Relaxed structures: ThRhSb

In ThRhSb, one Sb atom in 8 was replaced by P, Se or Te. All runs used one cell of 24 atoms, in which the atoms and the lattice relaxed.

P substituting for Sb in ThRhSb (F-43m), 1 in 8, relaxed in r2SCAN:
{"group": "F-43m", "cell": {"a": 13.339}, "sites": [["P", "4d", 0.25, 0.25, 0.75], ["Rh", "16e", 0.1252, 0.1252, 0.1252], ["Rh", "16e", 0.1259, 0.1259, 0.6259], ["Sb", "4c", 0.25, 0.25, 0.25], ["Sb", "24f", 0, 0, 0.2493], ["Th", "4a", 0, 0, 0], ["Th", "4b", 0, 0, 0.5], ["Th", "24g", 0.0042, 0.25, 0.75]]}

P substituting for Sb in ThRhSb (F-43m), 1 in 8, relaxed in PBEsol:
{"group": "F-43m", "cell": {"a": 13.213}, "sites": [["P", "4d", 0.25, 0.25, 0.75], ["Rh", "16e", 0.1252, 0.1252, 0.1252], ["Rh", "16e", 0.1266, 0.1266, 0.6266], ["Sb", "4c", 0.25, 0.25, 0.25], ["Sb", "24f", 0, 0, 0.2495], ["Th", "4a", 0, 0, 0], ["Th", "4b", 0, 0, 0.5], ["Th", "24g", 0.0042, 0.25, 0.75]]}

Se substituting for Sb in ThRhSb (F-43m), 1 in 8, relaxed in r2SCAN:
{"group": "F-43m", "cell": {"a": 13.369}, "sites": [["Rh", "16e", 0.1178, 0.1178, 0.6178], ["Rh", "16e", 0.1262, 0.1262, 0.1262], ["Sb", "4c", 0.25, 0.25, 0.25], ["Sb", "24f", 0, 0, 0.2481], ["Se", "4d", 0.25, 0.25, 0.75], ["Th", "4a", 0, 0, 0], ["Th", "4b", 0, 0, 0.5], ["Th", "24g", 0.004, 0.25, 0.75]]}

Se substituting for Sb in ThRhSb (F-43m), 1 in 8, relaxed in PBEsol:
{"group": "F-43m", "cell": {"a": 13.24}, "sites": [["Rh", "16e", 0.1189, 0.1189, 0.6189], ["Rh", "16e", 0.1261, 0.1261, 0.1261], ["Sb", "4c", 0.25, 0.25, 0.25], ["Sb", "24f", 0, 0, 0.2482], ["Se", "4d", 0.25, 0.25, 0.75], ["Th", "4a", 0, 0, 0], ["Th", "4b", 0, 0, 0.5], ["Th", "24g", 0.0043, 0.25, 0.75]]}

Te substituting for Sb in ThRhSb (F-43m), 1 in 8, relaxed in r2SCAN:
{"group": "F-43m", "cell": {"a": 13.407}, "sites": [["Rh", "16e", 0.123, 0.123, 0.623], ["Rh", "16e", 0.1261, 0.1261, 0.1261], ["Sb", "4c", 0.25, 0.25, 0.25], ["Sb", "24f", 0, 0, 0.2493], ["Te", "4d", 0.25, 0.25, 0.75], ["Th", "4a", 0, 0, 0], ["Th", "4b", 0, 0, 0.5], ["Th", "24g", 0.0009, 0.25, 0.25]]}

Te substituting for Sb in ThRhSb (F-43m), 1 in 8, relaxed in PBEsol:
{"group": "F-43m", "cell": {"a": 13.278}, "sites": [["Rh", "16e", 0.1239, 0.1239, 0.6239], ["Rh", "16e", 0.1258, 0.1258, 0.1258], ["Sb", "4c", 0.25, 0.25, 0.25], ["Sb", "24f", 0, 0, 0.2495], ["Te", "4d", 0.25, 0.25, 0.75], ["Th", "4a", 0, 0, 0], ["Th", "4b", 0, 0, 0.5], ["Th", "24g", 0.0008, 0.25, 0.25]]}
